Relaxed structures: Sn

In pure Sn, every Sn atom was replaced by Si, Ge or In. Each began in the structure of Sn, and the atoms and the lattice relaxed within its symmetry.

In (I41/amd), unstable to distortion according to a learned potential, relaxed in PBEsol (GPAW) (doubtful):
{"group": "I4_1/amd", "origin": 2, "cell": {"a": 5.853, "c": 3.057}, "sites": [["In", "4a", 0, 0.25, 0.875]]}
